Relaxed structures: Ba2FePtO6

Biaxial strain was applied to Ba2FePtO6 in the (110) plane. Positive strain is tensile. The atoms and the rest of the lattice relaxed, so that the only stress is the imposed one.

Ba2FePtO6 (Fm-3m), -0.8% biaxial strain in the (110) plane, spin-polarized, relaxed in r2SCAN (VASP):
{"group": "Immm", "cell": {"a": 5.647, "b": 5.727, "c": 7.986}, "sites": [["Ba", "4j", 0, 0.5, 0.2499], ["Fe", "2a", 0, 0, 0], ["O", "4i", 0, 0, 0.2497], ["O", "8n", 0.2494, 0.2493, 0.5], ["Pt", "2c", 0, 0, 0.5]]}

Ba2FePtO6 (Fm-3m), +0.8% biaxial strain in the (110) plane, spin-polarized, relaxed in r2SCAN (VASP):
{"group": "Immm", "cell": {"a": 5.659, "b": 5.738, "c": 8.115}, "sites": [["Ba", "4j", 0, 0.5, 0.2499], ["Fe", "2a", 0, 0, 0], ["O", "4i", 0, 0, 0.2514], ["O", "8n", 0.2497, 0.2496, 0.5], ["Pt", "2c", 0, 0, 0.5]]}

Ba2FePtO6 (Fm-3m), +0.8% biaxial strain in the (110) plane, spin-polarized, relaxed in PBEsol (VASP):
{"group": "Immm", "cell": {"a": 5.596, "b": 5.674, "c": 8.025}, "sites": [["Ba", "4j", 0, 0.5, 0.2499], ["Fe", "2a", 0, 0, 0], ["O", "4i", 0, 0, 0.2485], ["O", "8n", 0.2475, 0.2469, 0], ["Pt", "2c", 0, 0, 0.5]]}

Ba2FePtO6 (Fm-3m), +1.6% biaxial strain in the (110) plane, spin-polarized, relaxed in r2SCAN (VASP):
{"group": "Immm", "cell": {"a": 5.627, "b": 5.783, "c": 8.179}, "sites": [["Ba", "4j", 0, 0.5, 0.2498], ["Fe", "2a", 0, 0, 0], ["O", "4i", 0, 0, 0.2524], ["O", "8n", 0.2498, 0.2497, 0.5], ["Pt", "2c", 0, 0, 0.5]]}

Ba2FePtO6 (Fm-3m), +1.6% biaxial strain in the (110) plane, spin-polarized, relaxed in PBEsol (VASP):
{"group": "Immm", "cell": {"a": 5.564, "b": 5.719, "c": 8.089}, "sites": [["Ba", "4j", 0, 0.5, 0.2499], ["Fe", "2a", 0, 0, 0], ["O", "4i", 0, 0, 0.25], ["O", "8n", 0.2478, 0.2466, 0], ["Pt", "2c", 0, 0, 0.5]]}

Ba2FePtO6 (Fm-3m), +1.6% biaxial strain in the (110) plane, other dimensions held, spin-polarized, relaxed in r2SCAN (VASP):
{"group": "Immm", "cell": {"a": 5.692, "b": 5.783, "c": 8.179}, "sites": [["Ba", "4j", 0, 0.5, 0.2499], ["Fe", "2a", 0, 0, 0], ["O", "4i", 0, 0, 0.2521], ["O", "8n", 0.2493, 0.2492, 0.5], ["Pt", "2c", 0, 0, 0.5]]}

Ba2FePtO6 (Fm-3m), +1.6% biaxial strain in the (110) plane, other dimensions held, spin-polarized, relaxed in PBEsol (VASP):
{"group": "Immm", "cell": {"a": 5.629, "b": 5.719, "c": 8.089}, "sites": [["Ba", "4j", 0, 0.5, 0.2499], ["Fe", "2a", 0, 0, 0], ["O", "4i", 0, 0, 0.2498], ["O", "8n", 0.2484, 0.2479, 0], ["Pt", "2c", 0, 0, 0.5]]}
